Relaxed structures: Cs2NpBr6

Films of Cs2NpBr6 with (111) faces were cut to different thicknesses. Each has the bulk's composition, and bare surfaces. The in-plane lattice was held at the bulk's, and all atoms relaxed.

The (111) surface of Cs2NpBr6 (Fm-3m), 6.3 Å film, spin-polarized, relaxed in PBEsol:
9
Lattice="7.7504 0 0 -3.8752 6.712 0 0 0 16.1642" pbc="T T F"
Br 3.875 0.004 6.508
Br 1.941 3.354 6.508
Br 5.81 3.354 6.508
Cs 0 0 6.731
Np 0 4.475 8.082
Cs 3.875 2.237 9.433
Br 0 2.234 9.656
Br -1.941 5.595 9.656
Br 1.941 5.595 9.656

The (111) surface of Cs2NpBr6 (Fm-3m), 12.7 Å film, spin-polarized, relaxed in PBEsol:
18
Lattice="7.7504 0 0 -3.8752 6.712 0 0 0 22.4927" pbc="T T F"
Br 3.875 0.022 6.511
Br 1.957 3.345 6.511
Br 5.793 3.345 6.511
Cs 0 0 6.747
Np 0 4.475 8.038
Cs 3.875 2.237 9.666
Br 0 2.262 9.665
Br -1.916 5.581 9.665
Br 1.916 5.581 9.665
Br 1.959 1.131 12.828
Br 5.792 1.131 12.828
Cs 0 4.475 12.826
Br 3.875 4.45 12.828
Np 3.875 2.237 14.455
Cs 0 0 15.745
Br -1.918 3.367 15.982
Br 1.918 3.367 15.982
Br 0 6.69 15.982

The (111) surface of Cs2NpBr6 (Fm-3m), 19.0 Å film, spin-polarized, relaxed in PBEsol:
27
Lattice="7.7504 0 0 -3.8752 6.712 0 0 0 28.8212" pbc="T T F"
Br 3.875 0.029 6.501
Br 1.963 3.341 6.501
Br 5.787 3.341 6.501
Cs 0 0 6.737
Np 0 4.475 8.022
Cs 3.875 2.237 9.649
Br 0 2.259 9.65
Br -1.919 5.583 9.65
Br 1.919 5.583 9.65
Br 1.949 1.125 12.817
Br 5.802 1.125 12.817
Cs 0 4.475 12.82
Br 3.875 4.462 12.817
Np 3.875 2.237 14.411
Cs 0 0 16.001
Br 3.875 0.013 16.005
Br 1.949 3.35 16.005
Br 5.802 3.35 16.005
Br 0 2.216 19.172
Cs 3.875 2.237 19.172
Br -1.956 5.604 19.172
Br 1.956 5.604 19.172
Np 0 0 20.799
Cs 0 4.475 22.084
Br 1.963 1.133 22.32
Br 5.787 1.133 22.32
Br 3.875 4.445 22.32
